Orthorhombic Ca2CoSi3 from first principles

The starting structure is that of LiCa2Ge3 (Pnnm), with Li replaced by Co, and Ge replaced by Si.

Method
VASP relaxed the atoms and the lattice in PBE, with PBE PAW potentials (Si, Ca_pv, Co), a 520 eV cutoff, Gaussian smearing of 0.1 eV and 3×3×7 k-points along the computed cell's own vectors. The spins are collinear and spin–orbit coupling is left out, so no moment has an orbital part. An atom's moment is the part within a sphere round it, so the atoms' moments needn't add up to the cell's.

Computing times, on virtual CPUs of a shared Intel Xeon server
Method | k-points | Work | Runs | Total CPU time
PBE (VASP) | 3×3×7 | 1 cell of 24 atoms, relaxed | 6 | 4 h
A total includes any relaxation, mostly from another method's geometry, and further runs for band edges, spin states, other properties or references, whose cells and meshes can differ.

The PBE formation energy is against the pure elements, each relaxed by the same method, and has no fitted corrections. In a test on known compounds, such values lay typically 0.05 eV per atom from measured enthalpies, and over 0.18 in one case of ten. It doesn't show whether the crystal is stable against other compounds.

Structure
The crystal is orthorhombic, Pnnm (No. 58), with a = 10.377 Å, b = 11.146 Å, c = 3.934 Å. These and the sites are of the conventional cell, and the computed one has 24 atoms.

Element | Site | Position | Spin moment in PBE (μB)
Si | 4g | 0.6296, 0.2470, 0 | 0.00
Si | 4g | 0.6074, 0.0429, 0 | 0.00
Si | 4g | 0.4236, 0.3743, 0 | 0.00
Ca | 4g | 0.1434, 0.0609, 0 | 0.00
Ca | 4g | 0.0921, 0.6707, 0 | 0.00
Co | 4g | 0.2011, 0.3604, 0 | 0.00

Results
Net spin moment of the 24-atom cell: PBE gives 0.01 μB
Formation energy: PBE gives −0.399 eV/atom
Volume: PBE gives 18.96 Å³ per atom

In PBE the state given has no atom with a moment of 0.1 μB or more, and no gap or one of under 0.1 eV. Its spins started with sizes of 2.5 μB on Co. The crystal was first relaxed from a start with parallel spins, and two other patterns of signs were then tried at that geometry. Both ended with much the same moments as the first. An order that wasn't tried may lie lower. The relaxation kept the symmetry of the atoms and their starting spins. Any distortions of under 0.02 Å were then averaged out.